Relaxed structures: Mo4NiCuAl10

In Mo4NiCuAl10, one Al atom in 20 (next to 6 Al, 2 Cu and 4 Mo) was replaced by Zn or Sn. All runs used one cell of 32 atoms, in which the atoms and the lattice relaxed.

Mo4NiCuAl10 (Pmmm), relaxed in r2SCAN:
{"group": "Pmmm", "cell": {"a": 3.748, "b": 7.499, "c": 8.206}, "sites": [["Al", "2o", 0.5, 0.2512, 0], ["Al", "2s", 0.5, 0, 0.2611], ["Al", "2t", 0.5, 0.5, 0.2653], ["Al", "4u", 0, 0.2525, 0.2632], ["Cu", "1c", 0, 0, 0.5], ["Mo", "1a", 0, 0, 0], ["Mo", "1e", 0, 0.5, 0], ["Mo", "2p", 0.5, 0.2499, 0.5], ["Ni", "1g", 0, 0.5, 0.5]]}

Mo4NiCuAl10 (Pmmm), relaxed in PBEsol:
{"group": "Pmmm", "cell": {"a": 3.739, "b": 7.479, "c": 8.196}, "sites": [["Al", "2o", 0.5, 0.2512, 0], ["Al", "2s", 0.5, 0, 0.2616], ["Al", "2t", 0.5, 0.5, 0.2657], ["Al", "4u", 0, 0.2524, 0.2637], ["Cu", "1c", 0, 0, 0.5], ["Mo", "1a", 0, 0, 0], ["Mo", "1e", 0, 0.5, 0], ["Mo", "2p", 0.5, 0.2498, 0.5], ["Ni", "1g", 0, 0.5, 0.5]]}

Mo4NiCuAl10 (Pmmm), relaxed in HSE06:
{"group": "Pmmm", "cell": {"a": 3.744, "b": 7.487, "c": 8.218}, "sites": [["Al", "2o", 0.5, 0.2519, 0], ["Al", "2s", 0.5, 0, 0.2611], ["Al", "2t", 0.5, 0.5, 0.2689], ["Al", "4u", 0, 0.2537, 0.2648], ["Cu", "1c", 0, 0, 0.5], ["Mo", "1a", 0, 0, 0], ["Mo", "1e", 0, 0.5, 0], ["Mo", "2p", 0.5, 0.2487, 0.5], ["Ni", "1g", 0, 0.5, 0.5]]}

Zn substituting for Al (next to 6 Al, 2 Cu and 4 Mo) in Mo4NiCuAl10 (Pmmm), 1 in 20, spin-polarized, relaxed in r2SCAN:
{"group": "Fmm2", "cell": {"a": 7.484, "b": 14.949, "c": 16.484}, "sites": [["Al", "4a", 0, 0, 0.3809], ["Al", "4a", 0, 0, 0.6196], ["Al", "4a", 0, 0, 0.8814], ["Al", "8c", 0, 0.1236, 0.248], ["Al", "8c", 0, 0.1253, 0.7494], ["Al", "8c", 0, 0.2486, 0.6189], ["Al", "8c", 0, 0.2491, 0.3804], ["Al", "16e", 0.2468, 0.1235, 0.1188], ["Al", "16e", 0.2497, 0.1255, 0.881], ["Cu", "8d", 0.2464, 0, 0.001], ["Mo", "8b", 0.25, 0.25, 0.2499], ["Mo", "8c", 0, 0.1253, 0.5], ["Mo", "8c", 0, 0.1282, 0.9992], ["Mo", "8d", 0.2463, 0, 0.7517], ["Ni", "8b", 0.25, 0.25, 0.0006], ["Zn", "4a", 0, 0, 0.1211]]}

Zn substituting for Al (next to 6 Al, 2 Cu and 4 Mo) in Mo4NiCuAl10 (Pmmm), 1 in 20, spin-polarized, relaxed in PBEsol:
{"group": "Fmm2", "cell": {"a": 7.472, "b": 14.905, "c": 16.428}, "sites": [["Al", "4a", 0, 0, 0.1189], ["Al", "4a", 0, 0, 0.6184], ["Al", "4a", 0, 0, 0.8805], ["Al", "8c", 0, 0.1239, 0.2523], ["Al", "8c", 0, 0.1257, 0.7506], ["Al", "8c", 0, 0.2488, 0.8822], ["Al", "8c", 0, 0.2494, 0.1186], ["Al", "16e", 0.2466, 0.1239, 0.3818], ["Al", "16e", 0.2495, 0.1258, 0.6185], ["Cu", "8d", 0.247, 0, 0.4986], ["Mo", "8b", 0.25, 0.25, 0.2501], ["Mo", "8c", 0, 0.1251, 0], ["Mo", "8c", 0, 0.1274, 0.5007], ["Mo", "8d", 0.2463, 0, 0.7484], ["Ni", "8b", 0.25, 0.25, 0.4995], ["Zn", "4a", 0, 0, 0.3792]]}

Zn substituting for Al (next to 6 Al, 2 Cu and 4 Mo) in Mo4NiCuAl10 (Pmmm), 1 in 20, spin-polarized, relaxed in HSE06:
{"group": "Fmm2", "cell": {"a": 7.484, "b": 14.951, "c": 16.541}, "sites": [["Al", "4a", 0, 0, 0.3817], ["Al", "4a", 0, 0, 0.6191], ["Al", "4a", 0, 0, 0.8817], ["Al", "8c", 0, 0.1237, 0.2482], ["Al", "8c", 0, 0.1253, 0.7494], ["Al", "8c", 0, 0.2483, 0.6186], ["Al", "8c", 0, 0.2487, 0.3808], ["Al", "16e", 0.2473, 0.1233, 0.1186], ["Al", "16e", 0.25, 0.125, 0.3811], ["Cu", "8d", 0.2441, 0, 0.001], ["Mo", "8b", 0.25, 0.25, 0.2499], ["Mo", "8c", 0, 0.1238, 0.5001], ["Mo", "8c", 0, 0.1291, 0.999], ["Mo", "8d", 0.2465, 0, 0.752], ["Ni", "8b", 0.25, 0.25, 0], ["Zn", "4a", 0, 0, 0.1209]]}

Sn substituting for Al (next to 6 Al, 2 Cu and 4 Mo) in Mo4NiCuAl10 (Pmmm), 1 in 20, relaxed in r2SCAN:
{"group": "Fmm2", "cell": {"a": 7.528, "b": 15.083, "c": 16.497}, "sites": [["Al", "4a", 0, 0, 0.3811], ["Al", "4a", 0, 0, 0.6193], ["Al", "4a", 0, 0, 0.8803], ["Al", "8c", 0, 0.1259, 0.7515], ["Al", "8c", 0, 0.1277, 0.2583], ["Al", "8c", 0, 0.2478, 0.1172], ["Al", "8c", 0, 0.2499, 0.8838], ["Al", "16e", 0.2436, 0.1305, 0.6179], ["Al", "16e", 0.2487, 0.127, 0.8824], ["Cu", "8d", 0.2461, 0, 0.4916], ["Mo", "8b", 0.25, 0.25, 0.2495], ["Mo", "8c", 0, 0.125, 0.5006], ["Mo", "8c", 0, 0.1253, 0.0002], ["Mo", "8d", 0.2481, 0, 0.7514], ["Ni", "8b", 0.25, 0.25, 0.4942], ["Sn", "4a", 0, 0, 0.1219]]}

Sn substituting for Al (next to 6 Al, 2 Cu and 4 Mo) in Mo4NiCuAl10 (Pmmm), 1 in 20, relaxed in PBEsol:
{"group": "Fmm2", "cell": {"a": 7.508, "b": 15.045, "c": 16.475}, "sites": [["Al", "4a", 0, 0, 0.3813], ["Al", "4a", 0, 0, 0.6192], ["Al", "4a", 0, 0, 0.8807], ["Al", "8c", 0, 0.1259, 0.7515], ["Al", "8c", 0, 0.1276, 0.2574], ["Al", "8c", 0, 0.2478, 0.1171], ["Al", "8c", 0, 0.25, 0.884], ["Al", "16e", 0.2437, 0.1303, 0.6178], ["Al", "16e", 0.2488, 0.1268, 0.8826], ["Cu", "8d", 0.2461, 0, 0.4915], ["Mo", "8b", 0.25, 0.25, 0.2495], ["Mo", "8c", 0, 0.125, 0.5009], ["Mo", "8c", 0, 0.1252, 0.0005], ["Mo", "8d", 0.2479, 0, 0.7517], ["Ni", "8b", 0.25, 0.25, 0.4934], ["Sn", "4a", 0, 0, 0.1221]]}

Sn substituting for Al (next to 6 Al, 2 Cu and 4 Mo) in Mo4NiCuAl10 (Pmmm), 1 in 20, relaxed in HSE06:
{"group": "Fmm2", "cell": {"a": 7.508, "b": 15.099, "c": 16.499}, "sites": [["Al", "4a", 0, 0, 0.1188], ["Al", "4a", 0, 0, 0.6198], ["Al", "4a", 0, 0, 0.8806], ["Al", "8c", 0, 0.1261, 0.7487], ["Al", "8c", 0, 0.1282, 0.2421], ["Al", "8c", 0, 0.2479, 0.385], ["Al", "8c", 0, 0.25, 0.1142], ["Al", "16e", 0.2439, 0.131, 0.8831], ["Al", "16e", 0.2487, 0.1273, 0.6168], ["Cu", "8d", 0.2463, 0, 0.0069], ["Mo", "8b", 0.25, 0.25, 0.2508], ["Mo", "8c", 0, 0.1239, 0.9994], ["Mo", "8c", 0, 0.124, 0.4999], ["Mo", "8d", 0.2484, 0, 0.7483], ["Ni", "8b", 0.25, 0.25, 0.0066], ["Sn", "4a", 0, 0, 0.3776]]}
